Relaxed structures: VCoSi

Films of VCoSi with (001) faces were cut to different thicknesses. Each has the bulk's composition, and bare surfaces. The in-plane lattice was held at the bulk's, and all atoms relaxed.

The (001) surface of VCoSi (Pnma), 6.8 Å film, relaxed in r2SCAN (VASP):
12
Lattice="5.9314 0 0 0 3.5162 0 0 0 18.7884" pbc="T T F"
Si 4.64 0.879 6.715
V 2.798 2.637 6.768
Co 0.936 0.879 7.314
Co 5.047 2.637 8.047
Si 1.274 2.637 8.65
V 3.1 0.879 8.769
V 0.134 0.879 10.019
Si 4.239 2.637 10.139
Co 2.081 2.637 10.742
Co 3.901 0.879 11.475
V 5.764 2.637 12.02
Si 1.675 0.879 12.074

The (001) surface of VCoSi (Pnma), 6.8 Å film, relaxed in PBEsol (GPAW):
12
Lattice="5.9065 0 0 0 3.5331 0 0 0 18.7884" pbc="T T F"
Si 4.625 0.883 6.689
V 2.761 2.65 6.773
Co 0.957 0.883 7.311
Co 5.018 2.65 8.024
Si 1.269 2.65 8.669
V 3.09 0.883 8.763
V 0.137 0.883 10.026
Si 4.223 2.65 10.119
Co 2.065 2.65 10.764
Co 3.91 0.883 11.478
V 5.714 2.65 12.015
Si 1.671 0.883 12.1

The (001) surface of VCoSi (Pnma), 10.1 Å film, relaxed in r2SCAN (VASP):
18
Lattice="5.9314 0 0 0 3.5162 0 0 0 22.1647" pbc="T T F"
Si 4.625 0.879 6.739
V 2.826 2.637 6.722
Co 0.956 0.879 7.287
Co 5.058 2.637 8.07
Si 1.301 2.637 8.597
V 3.128 0.879 8.834
V 0.129 0.879 9.945
Si 4.32 2.637 10.206
Co 2.116 2.637 10.676
Co 3.815 0.879 11.488
Si 1.611 0.879 11.958
V 5.802 2.637 12.22
V 2.804 2.637 13.331
Si 4.63 0.879 13.568
Co 0.874 0.879 14.095
Co 4.976 2.637 14.878
V 3.106 0.879 15.443
Si 1.306 2.637 15.426

The (001) surface of VCoSi (Pnma), 10.1 Å film, relaxed in PBEsol (GPAW):
18
Lattice="5.9065 0 0 0 3.5331 0 0 0 22.1647" pbc="T T F"
Si 4.616 0.883 6.717
V 2.802 2.65 6.735
Co 0.971 0.883 7.288
Co 5.028 2.65 8.052
Si 1.297 2.65 8.611
V 3.12 0.883 8.829
V 0.132 0.883 9.946
Si 4.309 2.65 10.197
Co 2.102 2.65 10.691
Co 3.805 0.883 11.474
Si 1.598 0.883 11.968
V 5.775 2.65 12.219
V 2.787 2.65 13.336
Si 4.609 0.883 13.554
Co 0.879 0.883 14.112
Co 4.935 2.65 14.877
V 3.104 0.883 15.43
Si 1.291 2.65 15.448

The (001) surface of VCoSi (Pnma), 13.5 Å film, relaxed in r2SCAN (VASP):
24
Lattice="5.9314 0 0 0 3.5162 0 0 0 25.541" pbc="T T F"
Si 4.615 0.879 6.738
V 2.825 2.637 6.72
Co 0.944 0.879 7.28
Co 5.05 2.637 8.071
Si 1.298 2.637 8.588
V 3.121 0.879 8.84
V 0.118 0.879 9.916
Si 4.32 2.637 10.212
Co 2.115 2.637 10.665
Co 3.81 0.879 11.49
Si 1.595 0.879 11.923
V 5.778 2.637 12.255
V 2.812 2.637 13.285
Si 4.56 0.879 13.618
Co 0.844 0.879 14.051
Co 5.081 2.637 14.876
Si 1.355 2.637 15.329
V 3.084 0.879 15.625
V 0.155 0.879 16.701
Si 4.264 2.637 16.953
Co 2.084 2.637 17.47
Co 3.91 0.879 18.261
Si 1.649 0.879 18.803
V 5.791 2.637 18.821

The (001) surface of VCoSi (Pnma), 13.5 Å film, relaxed in PBEsol (GPAW):
24
Lattice="5.9065 0 0 0 3.5331 0 0 0 25.541" pbc="T T F"
Si 4.604 0.883 6.716
V 2.799 2.65 6.728
Co 0.961 0.883 7.281
Co 5.019 2.65 8.054
Si 1.294 2.65 8.601
V 3.112 0.883 8.838
V 0.118 0.883 9.916
Si 4.31 2.65 10.205
Co 2.101 2.65 10.679
Co 3.798 0.883 11.478
Si 1.577 0.883 11.929
V 5.747 2.65 12.26
V 2.794 2.65 13.281
Si 4.53 0.883 13.612
Co 0.845 0.883 14.063
Co 5.054 2.65 14.862
Si 1.356 2.65 15.336
V 3.071 0.883 15.625
V 0.159 0.883 16.703
Si 4.247 2.65 16.94
Co 2.066 2.65 17.487
Co 3.914 0.883 18.26
Si 1.65 0.883 18.825
V 5.753 2.65 18.813
